Relaxed structures from a DFT study of S on O's site in ZrO2 (P21/c)

They can include metastable forms and reference structures, such as a clean host or a free molecule. Learned potentials proposed many of the starting structures, and made any amorphous part.

A periodic cell (O95SZr48, charge +4), relaxed in r2SCAN:
144
Lattice="-4.2916 10.4506 -5.2504 -4.2916 -10.4506 -5.2504 -6.8758 0 10.5295" pbc="T T T"
Zr -7.705 0.121 -9.094
O -8.927 1.31 -7.857
O -8.739 -1.363 -7.746
O -6.924 -4.305 -7.033
Zr -10.362 -0.246 -6.748
Zr -8.219 -2.897 -6.354
Zr -8.237 2.582 -6.269
O -6.347 3.301 -6.171
O -6.461 -1.621 -6.059
O -4.55 -3.941 -5.35
S -6.919 -0.069 -5.414
O -4.408 1.285 -5.377
O -4.534 6.49 -5.361
O -4.548 -9.193 -5.349
O -9.74 1.293 -5.304
O -9.317 -1.326 -5.09
O -7.291 1.631 -4.494
O -7.364 -3.417 -4.408
O -7.386 6.991 -4.413
Zr -5.541 -2.541 -4.153
Zr -5.556 2.842 -4.152
Zr -5.654 8.032 -4.155
Zr -5.612 -7.612 -4.148
Zr -10.857 -2.423 -4.117
O -6.737 -0.652 -3.886
Zr -8.555 -5.007 -3.719
Zr -3.348 -5.04 -3.708
Zr -8.812 0.223 -3.668
Zr -3.349 0.236 -3.725
Zr -8.547 5.459 -3.697
Zr -3.379 5.457 -3.721
O -6.805 -6.064 -3.465
O -6.82 4.3 -3.496
O -11.978 -0.868 -3.396
O -10.121 -3.858 -2.714
O -4.945 -3.897 -2.728
O -10.207 1.378 -2.69
O -4.964 1.358 -2.747
O -4.992 6.552 -2.731
O -4.528 -6.551 -2.506
O -4.615 -1.351 -2.547
O -9.662 -1.307 -2.48
O -9.639 3.884 -2.515
O -4.465 3.887 -2.519
O -7.804 0.85 -1.891
O -2.664 -4.425 -1.752
O -7.814 -4.342 -1.806
O -2.66 0.848 -1.801
O -7.792 6.076 -1.813
O -12.988 0.861 -1.749
Zr -6.118 -5.405 -1.527
Zr -11.272 -0.206 -1.454
Zr -6.023 -0.131 -1.48
Zr -6.073 4.973 -1.533
Zr -8.973 -2.797 -1.085
Zr -3.831 -2.828 -1.095
Zr -8.971 2.413 -1.095
Zr -3.791 2.416 -1.089
Zr -8.996 7.614 -1.101
O -7.214 -1.715 -0.925
O -7.235 -6.964 -0.811
O -2.103 -1.763 -0.832
O -7.227 3.462 -0.824
O -2.061 3.483 -0.8
O -7.266 8.696 -0.828
O -12.457 -1.688 -0.708
O -5.401 -3.958 -0.108
O -10.572 -3.916 -0.077
O -10.527 1.275 -0.091
O -5.369 1.269 -0.104
O -10.569 6.479 -0.091
O -5.414 6.452 -0.103
O -10.041 -6.465 0.127
O -4.918 -6.49 0.12
O -10.083 -1.261 0.126
O -4.899 -1.253 0.108
O -10.05 3.943 0.118
O -4.902 3.945 0.114
O -8.218 -3.448 0.814
O -8.176 1.736 0.791
O -3.031 1.75 0.836
O -8.255 6.947 0.813
O -8.26 -8.695 0.851
O -13.391 -3.443 0.876
O -13.381 1.713 0.926
Zr -6.576 -7.592 1.129
Zr -11.643 -2.403 1.132
Zr -6.464 -2.395 1.09
Zr -11.634 2.814 1.111
Zr -6.468 2.852 1.123
Zr -9.409 -4.985 1.532
Zr -9.318 0.219 1.478
Zr -4.229 0.22 1.545
Zr -9.411 5.419 1.542
O -7.677 -6.057 1.819
O -7.611 -0.845 1.775
O -2.461 -0.831 1.812
O -12.8 4.358 1.824
O -7.664 4.351 1.827
O -12.814 -0.766 2.012
O -5.833 -3.87 2.522
O -10.933 1.323 2.519
O -5.801 1.357 2.527
O -10.994 6.537 2.546
O -10.978 -3.881 2.55
O -10.37 -1.404 2.72
O -5.32 -1.337 2.741
O -5.327 3.904 2.745
O -10.492 -6.569 2.767
O -10.487 3.861 2.753
O -10.507 9.083 2.755
O -8.651 -4.391 3.471
O -8.657 0.843 3.457
O -3.452 0.897 3.451
O -8.641 6.112 3.463
Zr -12.067 -5.439 3.739
Zr -11.68 -0.205 3.701
Zr -6.896 -0.217 3.742
Zr -12.064 4.997 3.743
Zr -6.898 5.036 3.744
Zr -6.908 -5.453 3.751
Zr -9.846 -8.045 4.186
Zr -9.758 -2.878 4.182
Zr -9.749 2.436 4.171
Zr -4.692 2.401 4.156
Zr -9.845 7.595 4.167
O -8.071 -1.761 4.441
O -8.096 -6.994 4.461
O -8.062 3.505 4.466
O -6.261 1.273 5.152
O -10.919 -6.489 5.402
O -10.904 -1.294 5.364
O -5.768 -1.271 5.379
O -10.939 3.973 5.38
O -10.955 9.167 5.363
O -9.091 -3.484 6.118
O -9.048 1.769 6.122
Zr -7.328 -2.41 6.377
Zr -7.317 2.841 6.39
Zr -5.135 0.211 6.8
O -8.542 -0.884 7.077
O -8.531 4.373 7.097
O -6.699 1.341 7.797
Zr -7.795 -0.227 8.983

A periodic cell (O47SZr24, charge +4), relaxed in r2SCAN:
72
Lattice="6.0144 -5.2253 -5.2696 6.0144 5.2253 -5.2696 3.4302 0 10.5104" pbc="T T T"
O 8.644 0.967 -7.129
Zr 10.295 -0.196 -6.789
Zr 7.356 -2.791 -6.388
Zr 7.386 2.402 -6.391
O 9.074 -1.692 -6.059
O 10.988 1.363 -5.307
O 6.274 -1.264 -5.167
O 11.38 -1.292 -5.157
O 6.274 3.958 -5.214
O 8.114 1.769 -4.462
O 8.113 -3.527 -4.416
Zr 9.782 -2.383 -4.176
Zr 9.815 2.835 -4.162
Zr 6.922 0.256 -3.781
Zr 11.951 0.112 -3.651
O 8.617 -0.871 -3.424
O 5.328 1.369 -2.766
O 5.573 -3.848 -2.735
O 10.455 1.31 -2.713
O 5.776 -1.254 -2.567
O 10.934 -1.331 -2.514
O 5.894 3.909 -2.546
O 12.948 1.031 -2.072
O 2.515 0.932 -1.864
O 7.681 0.955 -1.849
Zr 4.174 -0.153 -1.56
Zr 14.581 -0.201 -1.623
Zr 9.351 -0.193 -1.523
Zr 6.379 2.361 -1.152
Zr 6.309 -2.557 -1.146
S 7.502 -5.001 -0.874
O 8.176 -1.874 -0.851
O 3.055 -1.661 -0.741
O 8.063 3.949 -0.708
O 4.925 1.292 -0.15
O 10.09 1.282 -0.122
O 10.539 -1.265 0.088
O 5.406 -1.216 0.063
O 7.566 -4.079 0.443
O 12.508 1.635 0.695
O 7.355 1.74 0.652
Zr 9.112 -2.396 1.057
Zr 9.047 2.813 1.158
Zr 0.884 0.152 1.371
Zr 6.207 0.27 1.428
Zr 11.269 0.221 1.508
O 7.814 -0.981 1.741
O 12.977 -0.888 1.865
O 7.692 4.168 1.907
O 2.649 -0.816 1.975
O 9.664 -3.877 2.425
O 4.585 1.341 2.447
O 9.692 1.347 2.492
O 5.126 -1.419 2.635
O 10.156 -1.331 2.708
O 10.136 3.905 2.695
O 6.891 0.92 3.333
Zr 3.837 -0.198 3.611
Zr 8.578 -0.227 3.709
Zr 5.69 -2.887 4.141
Zr 5.736 2.441 4.122
O 7.352 -1.677 4.458
O 7.324 3.632 4.51
O 9.228 -3.949 5.075
O 4.178 1.275 5.069
O 9.235 1.284 5.095
O 4.547 -1.31 5.304
O 6.448 1.723 6.012
Zr 8.133 -2.381 6.303
Zr 8.118 2.851 6.335
Zr 5.244 0.224 6.738
O 6.882 -0.938 7.087

A periodic cell (O47SZr24, charge +4), relaxed in r2SCAN:
72
Lattice="6.0144 -5.2253 -5.2696 6.0144 5.2253 -5.2696 3.4302 0 10.5104" pbc="T T T"
O 8.535 0.9 -7.094
Zr 10.152 -0.186 -6.728
Zr 7.326 2.402 -6.362
O 9.043 -1.723 -6.084
O 10.865 1.305 -5.382
O 6.264 -1.262 -5.152
O 11.323 -1.345 -5.129
O 6.218 3.938 -5.143
O 8.108 -3.493 -4.467
O 8.059 1.787 -4.44
Zr 9.776 -2.352 -4.152
Zr 9.802 2.802 -4.165
Zr 12.057 0.215 -3.783
Zr 6.896 0.246 -3.745
O 8.626 -0.811 -3.481
O 5.693 -3.823 -2.69
O 10.471 1.346 -2.744
O 5.331 1.535 -2.741
O 10.949 -1.324 -2.55
O 5.76 -1.218 -2.519
O 6.221 4.191 -2.203
O 12.816 0.838 -1.885
O 2.468 0.907 -1.863
O 7.658 0.897 -1.794
Zr 4.132 -0.197 -1.553
Zr 9.413 -0.193 -1.553
Zr 14.538 -0.2 -1.607
S 7.187 5.009 -1.153
Zr 6.391 -2.606 -1.034
O 8.263 -1.855 -0.961
Zr 6.375 2.238 -1.04
O 3.026 -1.709 -0.796
O 8.133 3.752 -0.822
O 4.889 1.221 -0.108
O 10.075 1.28 -0.107
O 5.368 -1.252 0.09
O 10.562 -1.263 0.071
O 7.214 -3.429 0.772
O 12.467 1.685 0.789
O 7.293 1.753 0.758
Zr 8.987 -2.416 1.05
Zr 9.041 2.803 1.164
Zr 0.932 0.226 1.314
Zr 6.147 0.22 1.492
Zr 11.242 0.2 1.492
O 7.846 -0.848 1.732
O 7.799 4.353 1.735
O 13.158 -0.842 1.843
O 2.697 -0.797 1.856
O 9.602 -3.878 2.452
O 4.5 1.349 2.478
O 9.666 1.343 2.501
O 5.1 -1.393 2.682
O 10.148 -1.332 2.697
O 10.117 3.884 2.719
O 6.781 0.842 3.419
Zr 3.755 -0.219 3.61
Zr 8.543 -0.23 3.701
Zr 10.741 -2.791 4.094
Zr 5.602 2.439 4.087
Zr 5.687 -2.891 4.157
O 7.346 3.464 4.344
O 7.39 -1.76 4.431
O 9.199 -3.953 5.082
O 4.024 1.236 5.077
O 9.177 1.256 5.115
O 4.526 -1.316 5.312
O 6.296 1.761 6.017
Zr 7.995 2.753 6.209
Zr 8.138 -2.364 6.343
Zr 5.157 0.208 6.75
O 6.892 -0.867 7.031

A periodic cell (O95SZr48, charge +6), relaxed in r2SCAN:
144
Lattice="-4.2916 10.4506 -5.2504 -4.2916 -10.4506 -5.2504 -6.8758 0 10.5295" pbc="T T T"
Zr -7.807 0.039 -9.091
O -9.111 1.269 -7.914
O -8.758 -1.351 -7.804
O -6.919 -4.318 -7.081
Zr -10.401 -0.249 -6.786
Zr -8.133 -2.834 -6.357
O -6.314 3.348 -6.296
Zr -8.418 2.45 -6.234
O -6.433 -1.589 -6.034
O -4.488 -9.201 -5.382
O -4.549 -3.951 -5.369
O -4.484 1.206 -5.351
O -4.493 6.499 -5.378
O -9.801 1.245 -5.312
O -9.21 -1.276 -5.166
O -7.274 1.526 -4.77
O -7.346 -3.495 -4.485
O -7.34 6.903 -4.491
Zr -5.655 -7.627 -4.167
Zr -5.605 2.741 -4.16
Zr -5.68 8.014 -4.168
Zr -10.769 -2.389 -4.146
Zr -5.659 -2.386 -4.141
Zr -8.548 -5.005 -3.759
Zr -3.51 -4.973 -3.76
Zr -8.552 0.17 -3.74
Zr -3.358 0.206 -3.731
Zr -8.528 5.417 -3.73
Zr -3.372 5.452 -3.718
O -6.811 -6.094 -3.462
O -6.838 4.23 -3.544
O -11.99 -0.874 -3.395
O -6.842 -0.927 -3.405
O -4.96 -3.881 -2.756
O -4.954 1.339 -2.762
O -4.967 6.56 -2.759
O -10.117 -3.876 -2.745
O -10.105 1.335 -2.701
O -9.648 3.879 -2.552
O -4.473 3.871 -2.551
O -4.525 -6.574 -2.517
O -9.635 -1.328 -2.527
O -4.479 -1.35 -2.531
O -7.684 0.964 -1.964
O -2.596 -4.428 -1.881
O -7.76 6.086 -1.859
O -7.79 -4.319 -1.845
O -2.625 0.87 -1.842
O -12.932 0.952 -1.72
Zr -6.02 5.009 -1.558
Zr -6.134 -5.429 -1.535
Zr -11.225 -0.205 -1.543
Zr -6.027 -0.235 -1.534
Zr -8.853 2.41 -1.193
Zr -8.973 -2.813 -1.111
Zr -3.806 -2.847 -1.128
Zr -3.812 2.394 -1.115
Zr -8.95 7.617 -1.117
O -2.089 -1.778 -0.851
O -7.191 3.497 -0.855
O -7.243 -6.987 -0.808
O -7.28 -1.662 -0.776
O -2.069 3.477 -0.815
O -7.246 8.708 -0.809
O -12.451 -1.647 -0.731
O -5.384 -3.98 -0.133
O -10.572 -3.908 -0.102
O -5.364 1.253 -0.12
O -10.528 6.516 -0.123
O -5.394 6.49 -0.135
O -10.536 1.278 -0.026
O -9.929 4.022 0.007
O -10.063 -6.468 0.106
O -4.959 -6.52 0.121
O -10.087 -1.27 0.088
O -4.884 -1.31 0.099
O -4.888 3.951 0.09
O -8.159 1.694 0.71
O -8.289 -8.708 0.839
O -8.195 -3.493 0.78
O -3.033 1.707 0.804
Zr -11.353 2.892 0.834
O -8.199 6.989 0.802
O -13.385 -3.428 0.855
Zr -11.664 -2.369 1.117
Zr -6.437 -2.442 1.064
O -13.439 1.837 1.062
Zr -6.453 2.835 1.083
Zr -6.587 -7.639 1.157
Zr -9.205 0.098 1.416
Zr -9.418 -4.965 1.507
Zr -4.266 0.209 1.514
Zr -9.318 5.477 1.521
O -7.715 -6.104 1.836
O -7.6 -0.898 1.834
O -2.519 -0.891 1.797
O -7.653 4.338 1.81
O -12.881 -0.72 1.968
O -12.991 3.909 1.994
O -5.802 -3.889 2.496
O -10.975 -3.847 2.531
O -5.864 1.334 2.513
O -10.987 6.535 2.513
O -10.491 3.9 2.632
O -10.51 -1.3 2.723
S -13.282 2.516 2.67
O -5.323 3.883 2.726
O -10.495 9.089 2.733
O -10.493 -6.557 2.76
O -5.35 -1.342 2.756
O -11.891 1.796 2.801
O -8.983 0.908 3.291
O -8.611 -4.304 3.39
O -3.501 0.881 3.422
O -8.627 6.124 3.44
Zr -12.093 -5.432 3.738
Zr -6.879 -5.364 3.659
Zr -6.871 5.033 3.72
Zr -11.93 -0.335 3.844
Zr -6.899 -0.225 3.757
Zr -11.971 5.141 3.761
Zr -9.89 -8.007 4.137
Zr -4.701 2.395 4.135
Zr -9.79 7.636 4.147
Zr -9.803 -2.879 4.165
Zr -9.787 2.505 4.249
O -8.113 -6.86 4.537
O -8.145 -1.69 4.458
O -8.103 3.529 4.458
O -6.31 1.277 5.125
O -10.975 9.145 5.335
O -10.923 -6.49 5.39
O -10.894 -1.337 5.387
O -5.786 -1.25 5.352
O -11.002 3.959 5.355
O -9.013 -3.651 6.037
O -9.056 1.757 6.068
Zr -7.334 -2.41 6.334
Zr -7.316 2.851 6.372
Zr -5.139 0.209 6.793
O -8.534 -0.912 7.064
O -8.533 4.363 7.075
O -6.683 1.354 7.781
Zr -7.804 -0.236 8.954

A periodic cell (O95SZr48, charge +6), relaxed in r2SCAN:
144
Lattice="-4.2916 10.4506 -5.2504 -4.2916 -10.4506 -5.2504 -6.8758 0 10.5295" pbc="T T T"
Zr -7.817 -0.035 -9.043
O -9.051 1.263 -7.864
O -8.75 -1.384 -7.795
O -6.954 -4.353 -7.074
Zr -10.399 -0.253 -6.776
O -6.281 3.013 -6.773
Zr -8.148 -2.868 -6.336
Zr -8.49 2.483 -6.206
O -6.314 -6.984 -6.061
O -6.416 -1.705 -6.037
O -4.533 -3.982 -5.357
O -4.49 6.483 -5.399
O -4.357 -9.199 -5.327
O -4.556 1.176 -5.346
O -9.815 1.251 -5.293
O -9.197 -1.262 -5.154
O -7.313 1.679 -4.711
O -7.363 -3.493 -4.442
O -7.388 6.96 -4.438
Zr -5.606 -7.603 -4.155
Zr -5.684 7.983 -4.183
Zr -10.766 -2.36 -4.127
Zr -5.64 -2.443 -4.095
Zr -5.585 2.723 -4.067
Zr -8.558 -5.014 -3.738
Zr -3.369 -5.025 -3.749
Zr -8.539 0.186 -3.711
Zr -3.351 0.194 -3.697
Zr -8.539 5.433 -3.707
Zr -3.405 5.445 -3.746
O -6.826 4.262 -3.563
O -6.802 -6.084 -3.467
O -6.797 -0.876 -3.444
O -11.966 -0.828 -3.401
O -4.986 6.544 -2.76
O -10.116 -3.851 -2.731
O -4.936 -3.889 -2.724
O -4.933 1.342 -2.71
O -10.112 1.353 -2.689
O -4.52 -6.582 -2.51
O -9.623 -1.301 -2.513
O -4.474 -1.345 -2.507
O -9.656 3.887 -2.538
O -4.468 3.867 -2.54
O -7.71 0.947 -1.909
O -7.812 -4.337 -1.809
O -2.617 0.857 -1.801
O -7.784 6.077 -1.827
O -2.66 -4.543 -1.732
O -12.979 0.907 -1.681
Zr -6.125 -5.402 -1.54
Zr -11.227 -0.159 -1.501
Zr -6.028 -0.227 -1.514
Zr -6.042 5.006 -1.543
Zr -8.909 2.412 -1.152
Zr -3.82 -2.852 -1.113
Zr -8.974 -2.789 -1.103
Zr -3.783 2.404 -1.076
Zr -8.967 7.645 -1.11
O -2.067 -1.815 -0.89
O -7.195 3.478 -0.859
O -7.213 -7.007 -0.817
O -7.244 -1.704 -0.814
O -7.228 8.697 -0.817
O -12.42 -1.667 -0.742
O -5.407 -3.968 -0.106
O -10.569 -3.895 -0.097
O -5.345 1.262 -0.097
O -5.406 6.484 -0.117
O -10.567 1.343 -0.014
O -9.943 4.074 0.022
O -4.973 -6.491 0.136
O -10.065 -6.448 0.1
O -4.881 -1.292 0.107
O -10.073 -1.231 0.107
O -4.883 3.952 0.095
O -8.228 -3.439 0.827
O -8.19 1.744 0.764
O -2.991 1.718 0.827
O -8.207 7.041 0.822
O -8.316 -8.66 0.881
O -13.393 -3.418 0.876
Zr -11.419 3.082 0.918
Zr -11.647 -2.38 1.108
Zr -6.454 -2.411 1.079
Zr -6.454 2.835 1.089
Zr -6.604 -7.619 1.179
Zr -9.423 -4.952 1.505
Zr -9.273 0.171 1.462
Zr -4.245 0.216 1.521
O -13.445 1.946 1.541
Zr -9.289 5.513 1.526
O -12.674 4.522 1.67
O -7.696 -6.044 1.809
O -2.474 -0.863 1.784
O -7.619 -0.826 1.774
O -7.613 4.387 1.79
O -12.85 -0.736 1.939
O -10.986 -3.851 2.533
O -5.823 -3.871 2.519
O -5.835 1.352 2.518
O -10.942 6.593 2.531
O -10.518 -6.538 2.715
O -5.356 -1.329 2.741
O -11.411 1.598 2.677
O -10.388 3.903 2.679
O -5.318 3.889 2.734
O -10.484 9.116 2.746
O -10.484 -1.325 2.754
S -12.933 1.757 2.954
O -8.853 0.883 3.381
O -3.497 0.869 3.449
O -8.657 -4.371 3.463
O -8.612 6.13 3.456
Zr -11.967 5.14 3.613
Zr -12.097 -5.403 3.734
Zr -6.887 -5.354 3.673
Zr -6.916 -0.187 3.737
Zr -6.867 5.048 3.722
Zr -11.918 -0.453 3.913
Zr -9.901 -7.969 4.051
Zr -4.694 2.407 4.144
Zr -9.783 -2.878 4.189
Zr -9.775 2.48 4.248
Zr -9.788 7.638 4.161
O -8.094 -6.982 4.433
O -8.101 -1.715 4.423
O -8.105 3.528 4.446
O -6.243 -3.906 5.14
O -6.314 1.298 5.128
O -5.765 -1.221 5.347
O -11.146 3.913 5.295
O -10.98 9.133 5.34
O -10.861 -6.518 5.384
O -10.879 -1.362 5.438
O -9.085 -3.442 6.129
O -9.124 1.81 6.107
Zr -7.322 -2.376 6.333
Zr -7.338 2.865 6.355
Zr -5.137 0.208 6.798
O -8.481 -0.818 7.047
O -8.557 4.382 7.05
O -6.702 1.379 7.777
Zr -7.784 -0.226 8.973

A periodic cell (O47SZr24, charge +6), relaxed in r2SCAN:
72
Lattice="6.0144 -5.2253 -5.2696 6.0144 5.2253 -5.2696 3.4302 0 10.5104" pbc="T T T"
O 8.564 0.975 -7.096
Zr 10.12 -0.192 -6.804
Zr 7.329 2.443 -6.329
O 9.062 -1.719 -6.092
O 10.917 1.247 -5.42
O 11.435 -1.392 -5.223
O 6.243 -1.272 -5.185
O 6.21 3.972 -5.138
O 8.15 -3.591 -4.539
O 8.082 1.837 -4.363
Zr 9.943 2.61 -4.276
Zr 9.823 -2.385 -4.197
Zr 6.749 -4.859 -4.052
Zr 6.925 0.202 -3.764
Zr 12.122 0.171 -3.79
O 8.657 -0.863 -3.52
O 5.511 -3.826 -2.761
O 10.533 1.276 -2.769
O 5.335 1.458 -2.746
O 11 -1.351 -2.61
O 5.784 -1.246 -2.56
O 6.258 4.106 -2.309
O 12.854 0.841 -1.93
O 2.534 0.954 -1.892
O 7.68 0.816 -1.81
Zr 9.451 -0.226 -1.584
Zr 14.557 -0.218 -1.646
Zr 4.152 -0.237 -1.536
S 7.106 4.813 -1.202
Zr 6.487 -2.645 -1.124
Zr 6.387 2.12 -1.063
O 8.316 -1.859 -0.966
O 8.155 3.711 -0.975
O 2.931 -1.524 -0.534
O 4.896 1.162 -0.1
O 10.059 1.282 -0.14
O 5.442 -1.334 0.029
O 10.601 -1.258 0.046
O 7.266 -3.492 0.692
O 12.447 1.654 0.719
O 7.301 1.706 0.755
Zr 8.991 -2.411 1.047
Zr 9.058 2.749 1.158
Zr 6.131 0.17 1.481
Zr 11.225 0.201 1.464
O 7.845 4.33 1.683
O 7.814 -0.901 1.76
O 13.135 -0.851 1.809
O 9.629 -3.879 2.456
O 4.495 1.335 2.473
O 9.661 1.33 2.502
O 4.837 -1.403 2.572
O 10.154 -1.319 2.678
O 10.132 3.87 2.729
O 1.931 0.554 3.175
O 6.705 0.754 3.43
Zr 8.542 -0.23 3.697
Zr 3.886 -0.115 3.79
Zr 5.68 -2.918 4.131
Zr 10.763 -2.774 4.052
Zr 5.669 2.467 4.071
O 7.416 3.417 4.307
O 7.318 -1.718 4.428
O 9.147 -3.899 5.027
O 9.233 1.264 5.109
O 4.131 1.293 5.152
O 4.56 -1.314 5.333
O 6.391 1.708 5.989
Zr 8.035 2.725 6.229
Zr 8.07 -2.34 6.315
Zr 5.197 0.225 6.805
O 6.827 -0.975 7.148

A periodic cell (O47SZr24, charge +6), relaxed in HSE06:
72
Lattice="6.0144 -5.2253 -5.2696 6.0144 5.2253 -5.2696 3.4302 0 10.5104" pbc="T T T"
O 8.524 0.866 -7.126
Zr 10.205 -0.236 -6.877
Zr 7.338 2.354 -6.365
O 9.056 -1.795 -6.061
O 11.505 -1.186 -5.294
O 10.768 1.286 -5.322
O 6.295 -1.319 -5.153
O 6.167 3.868 -5.189
Zr 10.048 -2.159 -4.338
O 7.956 1.83 -4.339
Zr 9.68 2.832 -4.106
Zr 12.164 0.245 -3.762
O 8.033 -3.304 -3.72
Zr 6.921 0.141 -3.73
O 8.8 -0.701 -3.605
O 5.351 1.288 -2.7
O 10.548 1.359 -2.721
O 5.521 -3.999 -2.623
O 11.097 -1.316 -2.619
O 5.817 3.808 -2.579
O 5.758 -1.381 -2.511
S 8.547 -3.496 -2.314
O 12.954 0.966 -1.97
Zr 9.521 -0.105 -1.67
O 7.652 0.662 -1.725
O 2.459 0.871 -1.721
Zr 14.564 -0.253 -1.574
O 8.32 -2.233 -1.525
Zr 4.163 -0.171 -1.517
Zr 6.52 2.294 -1.126
Zr 6.08 -2.752 -0.981
O 8.242 3.402 -0.83
O 3.019 -1.751 -0.74
O 10.149 1.227 -0.126
O 10.346 -1.352 0.005
O 4.891 1.302 -0.025
O 5.295 -1.268 0.127
O 7.285 -3.53 0.497
O 12.523 1.614 0.751
O 7.228 1.725 0.798
Zr 9.016 -2.547 1.113
Zr 8.963 2.748 1.14
Zr 0.749 -0.067 1.46
Zr 6.172 0.137 1.475
Zr 11.2 0.189 1.49
O 7.774 -0.973 1.645
O 12.901 -0.951 1.816
O 7.835 4.35 1.781
O 2.577 -0.746 1.954
O 9.644 -3.893 2.505
O 9.614 1.282 2.498
O 10.05 -1.367 2.696
O 4.055 1.584 2.674
O 4.957 -1.344 2.762
O 10.1 3.838 2.761
O 6.646 0.84 3.356
Zr 8.51 -0.2 3.717
Zr 3.544 -0.483 3.912
Zr 10.702 -2.762 4.048
Zr 5.728 -2.885 4.188
Zr 5.67 2.442 4.237
O 7.393 -1.718 4.479
O 7.309 3.501 4.465
O 9.157 1.2 5.125
O 9.385 -3.996 5.172
O 4.027 1.139 5.173
O 4.588 -1.399 5.44
O 6.324 1.713 6.085
Zr 8.135 -2.405 6.349
Zr 8.072 2.714 6.372
Zr 5.205 0.128 6.832
O 6.905 -0.917 7.117

A periodic cell (O47SZr24, charge +5, net moment 1 μB), relaxed in HSE06:
72
Lattice="6.0144 -5.2253 -5.2696 6.0144 5.2253 -5.2696 3.4302 0 10.5104" pbc="T T T"
O 8.593 0.935 -7.128
Zr 10.261 -0.201 -6.826
Zr 7.347 -2.781 -6.389
Zr 7.334 2.395 -6.401
O 9.075 -1.727 -6.099
O 10.803 1.374 -5.335
O 6.243 -1.263 -5.161
O 11.371 -1.206 -5.194
O 6.228 3.984 -5.218
O 8.081 -3.497 -4.423
O 8.017 1.832 -4.437
Zr 9.762 -2.381 -4.208
Zr 9.709 2.898 -4.188
Zr 6.894 0.229 -3.775
Zr 11.72 0.301 -3.695
O 8.642 -0.807 -3.482
O 5.296 1.359 -2.798
O 10.359 1.406 -2.702
O 5.669 -3.901 -2.626
O 5.735 -1.288 -2.553
O 10.927 -1.296 -2.559
O 5.867 3.887 -2.556
O 12.81 0.842 -1.99
O 2.46 0.91 -1.88
O 7.602 0.871 -1.789
Zr 4.155 -0.158 -1.584
Zr 14.586 -0.12 -1.563
Zr 9.306 -0.242 -1.538
Zr 6.353 2.349 -1.192
Zr 6.309 -2.601 -1.047
O 8.191 -1.892 -0.932
O 8.157 3.635 -0.835
O 2.964 -1.625 -0.748
O 4.911 1.306 -0.165
S 7.737 5.04 -0.173
O 10.088 1.248 -0.116
O 10.502 -1.287 0.066
O 5.337 -1.209 0.058
O 7.239 -3.652 0.65
O 12.463 1.669 0.735
O 7.28 1.846 0.763
Zr 9.009 -2.412 1.051
Zr 9.119 2.637 1.069
O 7.846 4.552 1.293
Zr 0.866 0.144 1.397
Zr 6.18 0.278 1.43
Zr 11.263 0.156 1.504
O 7.828 -0.882 1.694
O 12.995 -0.869 1.784
O 2.634 -0.713 2.007
O 9.598 -3.885 2.447
O 9.686 1.293 2.485
O 4.554 1.371 2.451
O 5.111 -1.389 2.635
O 9.962 3.866 2.649
O 10.12 -1.356 2.704
O 6.791 0.832 3.384
Zr 3.859 -0.189 3.587
Zr 8.541 -0.227 3.696
Zr 5.689 2.462 4.111
Zr 5.707 -2.883 4.162
O 7.385 3.525 4.295
O 7.385 -1.759 4.429
O 9.198 -3.957 5.107
O 4.118 1.254 5.089
O 9.206 1.271 5.076
O 4.559 -1.324 5.281
O 6.391 1.765 6.001
Zr 8.114 -2.368 6.324
Zr 8.104 2.813 6.287
Zr 5.202 0.234 6.74
O 6.85 -0.92 7.061

A periodic cell (O47SZr24, charge +4), relaxed in HSE06:
72
Lattice="6.0144 -5.2253 -5.2696 6.0144 5.2253 -5.2696 3.4302 0 10.5104" pbc="T T T"
O 8.482 0.819 -7.076
Zr 10.147 -0.3 -6.799
Zr 7.342 2.367 -6.385
O 9.034 -1.865 -5.976
O 10.728 1.256 -5.312
O 6.295 -1.309 -5.151
O 11.449 -1.231 -5.221
O 6.181 3.904 -5.182
O 7.98 1.846 -4.361
Zr 10.027 -2.312 -4.167
Zr 9.685 2.869 -4.106
Zr 12.11 0.24 -3.774
Zr 6.941 0.168 -3.741
O 8.056 -3.299 -3.592
O 8.785 -0.733 -3.554
O 5.324 -3.978 -2.68
O 5.36 1.318 -2.745
O 10.523 1.363 -2.733
O 11.054 -1.312 -2.565
O 5.799 3.859 -2.551
O 5.754 -1.362 -2.523
S 8.127 -3.481 -2.033
O 12.913 0.953 -1.952
O 7.664 0.754 -1.766
O 2.453 0.874 -1.736
Zr 14.541 -0.248 -1.592
Zr 9.492 -0.111 -1.641
Zr 4.187 -0.143 -1.534
O 8.291 -2.092 -1.283
Zr 6.538 2.366 -1.134
Zr 6.009 -2.771 -1.015
O 8.247 3.544 -0.856
O 3.06 -1.765 -0.779
O 4.929 1.319 -0.126
O 10.128 1.277 -0.149
O 10.39 -1.292 0.04
O 5.295 -1.223 0.14
O 7.226 -3.543 0.538
O 12.484 1.637 0.754
O 7.266 1.756 0.761
Zr 8.972 -2.478 1.077
Zr 8.986 2.818 1.081
Zr 0.696 0.002 1.48
Zr 6.115 0.242 1.491
Zr 11.195 0.195 1.475
O 7.777 -0.953 1.688
O 7.798 4.344 1.795
O 12.873 -0.983 1.856
O 2.544 -0.711 1.919
O 9.619 -3.872 2.467
O 9.646 1.32 2.459
O 4.602 1.379 2.489
O 4.974 -1.362 2.739
O 10.083 -1.365 2.685
O 10.096 3.864 2.738
O 6.851 0.86 3.399
Zr 8.542 -0.205 3.695
Zr 3.605 -0.318 3.787
Zr 10.701 -2.752 4.042
Zr 5.658 2.385 4.142
Zr 5.703 -2.857 4.165
O 7.4 -1.734 4.464
O 7.308 3.517 4.456
O 4.078 1.218 5.145
O 9.204 1.224 5.106
O 9.378 -3.976 5.162
O 4.596 -1.314 5.392
O 6.364 1.692 6.048
Zr 8.108 -2.386 6.346
Zr 8.059 2.734 6.338
Zr 5.199 0.175 6.806
O 6.897 -0.896 7.101
